Relaxed structures: Fe2Sn13

Films of Fe2Sn13 were cut with (001) or (100) faces. Each has the bulk's composition, and bare surfaces. The in-plane lattice was held at the bulk's, and all atoms relaxed.

The (001) surface of Fe2Sn13 (P-1), 15.7 Å film, relaxed in PBEsol:
30
Lattice="6.8697 0.0017 0 -0.7591 6.9214 0 0 0 27.1659" pbc="T T F"
Sn 2.372 4.674 6.512
Sn 6.334 4.459 6.654
Sn 5.825 1.51 7.205
Fe 1.22 2.554 7.571
Sn 1.616 0.083 8.19
Sn 4.321 5.841 8.444
Sn 3.514 2.709 8.599
Sn 0.326 3.301 9.626
Sn 3.578 0.378 10.721
Sn -0.349 6.324 10.93
Sn 4.24 4.127 11.198
Fe -0.204 3.926 11.91
Sn 1.827 2.367 12.308
Sn 5.7 1.564 12.484
Sn 1.958 5.348 12.806
Sn 6.326 4.5 14.36
Sn 3.343 1.363 14.682
Sn 0.346 0.558 14.858
Fe 1.618 5.921 15.256
Sn 4.044 5.722 15.968
Sn 1.763 3.523 16.236
Sn 5.465 2.549 16.445
Sn 1.088 6.546 17.54
Sn 5.529 0.218 18.567
Sn 3.963 4.007 18.722
Sn 0.558 2.843 18.976
Fe 0.953 0.371 19.595
Sn 3.218 1.417 19.961
Sn 1.95 5.389 20.512
Sn 5.912 5.174 20.654

The (100) surface of Fe2Sn13 (P-1), 13.6 Å film, relaxed in PBEsol:
30
Lattice="6.9629 0.0004 0 -3.2105 7.8989 0 0 0 26.0885" pbc="T T F"
Sn 0.014 1.145 6.946
Sn 1.259 7.338 7.314
Sn 2.158 3.467 7.411
Sn -0.686 5.264 8.268
Sn 3.488 5.941 8.647
Sn 4.521 2.164 8.713
Fe -0.019 2.87 8.853
Sn 0.647 0.806 9.979
Sn 0.612 7.365 10.344
Sn 1.866 3.647 10.418
Fe -1.794 6.488 10.594
Sn -1.125 4.065 11.061
Sn 2.937 6.036 11.807
Sn 3.829 2.065 12.06
Sn -1.393 7.537 12.881
Sn 0.435 2.505 13.208
Sn 5.386 0.079 14.029
Sn 3.067 4.007 14.282
Sn 0.166 5.978 15.028
Fe 0.836 3.555 15.495
Sn 5.393 2.678 15.744
Sn 4.139 6.396 15.671
Sn 1.605 1.338 16.11
Fe -0.94 7.173 17.236
Sn 2.517 4.102 17.441
Sn 1.483 7.879 17.375
Sn -0.272 4.779 17.821
Sn 3.847 6.576 18.677
Sn 4.746 2.705 18.775
Sn 2.238 0.999 19.143
